Crystal record: LiAg3Br4 (P-43m)

LiAg3Br4 was modelled from AgI (F-43m) by replacing 25% of the Ag by Na in an ordered pattern, then replacing I by Br, then replacing Na by Li.

How was it computed?
We optimised the atoms and lattice with plane-wave PBE in VASP, keeping the symmetry. For comparison we relaxed it with the machine-learned potential PET-MAD-S 1.6+D3(BJ).

Computing times, on virtual CPUs of a shared server
Method | k-points | One run
PBE (VASP) | 4×4×4 | 70 s on 1 CPU
PET-MAD-S 1.6+D3(BJ) | n/a | under 1 s on 1 CPU
One run is the wall time to compute the 8-atom cell from scratch, at fixed geometry with those k-points, plus any analysis of its bands, orbitals and charges, which differs between methods.

The formation energy's elemental references include the Br2 molecule.

Where are the atoms?
data_LiAg3Br4
_symmetry_space_group_name_H-M 'P-43m'
_symmetry_Int_Tables_number 215
_cell_length_a 6.208
_cell_length_b 6.208
_cell_length_c 6.208
_cell_angle_alpha 90
_cell_angle_beta 90
_cell_angle_gamma 90
loop_
_atom_site_label
_atom_site_fract_x
_atom_site_fract_y
_atom_site_fract_z
Li1 0 0 0
Ag1 0 0.5 0.5
Br1 0.2394 0.2394 0.2394

Li has 4 Br at 2.57 Å; Ag has 4 Br at 2.73 Å.

What is known of its stability?
At 0 K, PET-MAD-S 1.6+D3(BJ) finds a vibration that is very soft or unstable.

What does the calculation predict?
Property | PBE | PET-MAD-S 1.6+D3(BJ)
Band gap (eV) | 1.76 | n/a
Formation energy (eV/atom) | −0.729 | −0.855
Volume per atom (Å³) | 29.91 | 28.24
Bulk modulus (GPa) | n/a | 29
Harmonic-mean electron mass (m_e) | 0.289 | n/a
Harmonic-mean hole mass (m_e) | 0.89 | n/a

In PBE the gap is direct; the valence edge is mainly Ag d and Br p; the conduction edge is mainly Ag s and Br s. The tight-binding model GFN1-xTB disagrees on the harmonic-mean electron mass, giving 0.859 m_e.